Tetragonal RuNi3Ge2 from first principles

This crystal was modelled from PtNi3Ge2 (P4mm) by replacing Pt by Ru.

r2SCAN: meta-GGA DFT (our DFT code), gave the structure
PBEsol: plane-wave DFT (our DFT code), relaxed for itself

Computing times, on virtual CPUs of a shared AMD EPYC server
Method | k-points | One run
r2SCAN (our DFT code) | 10×10×6 | 61 s on 1 CPU
PBEsol (our DFT code) | 10×10×6 | 52 s on 1 CPU
mBEEF (VASP) | 10×10×6 | not given
HSE06 (our DFT code) | 8×8×5 | 53 s on 4 CPUs
HISS (our DFT code) | 8×8×5 | 53 s on 4 CPUs
One run is the wall time to compute the 6-atom cell from scratch, at fixed geometry with those k-points, plus any analysis of its bands, orbitals and charges, which differs between methods.

The properties listed below are for a state with no moment on Ni. The plasma energy is the unscreened one, from the bands' slopes on the Fermi surface, which was sampled on a fine grid of its own, and not on the k-mesh. It is not the plasmon's energy, which is shifted by transitions between bands. Among metals that have been measured, Drude fits to optical data mostly come within 10% of such values for simple and noble metals. They are up to about 40% lower for transition metals and their compounds, and lower still for strongly correlated ones. The mean over directions is a root mean square. The product ρλ of resistivity and mean free path follows from the Fermi surface alone, which was sampled on a fine grid of its own, and not on the k-mesh. It assumes one mean free path λ for all electrons, and gives neither ρ nor λ by itself. The smaller it is, the less resistivity a thin film's or wire's surfaces add. As a guide to real films it is rough: among metals that have been measured, fits to resistivity against thickness match it for some, and are larger for most, at times tenfold. The mean over directions is a harmonic one.

Tetragonal, P4mm (No. 99), with a = 3.497 Å, c = 6.139 Å
Ni 1a (0, 0, 0.005), 2c (0, 1/2, 0.351)
Ge 1a (0, 0, 0.616), 1b (1/2, 1/2, 0.097)
Ru 1b (1/2, 1/2, 0.711)

Property | r2SCAN | PBEsol
Formation energy (eV/atom) | −0.185 | −0.251
Volume per atom (Å³) | 12.51 | 12.38
Drude plasma energy (mean over directions), in eV | 2.74 | 2.76
Resistivity times mean free path, ρλ (mean over directions), in 10⁻¹⁶ Ω m² | 16.3 | 15.7

It has no band gap in r2SCAN, and the states at the Fermi level are mainly Ni d and Ru d. It has none in HSE06 or HISS either.

At 0 K, PBEsol finds an imaginary vibration in a supercell of 192 atoms, which may only come from too few k-points.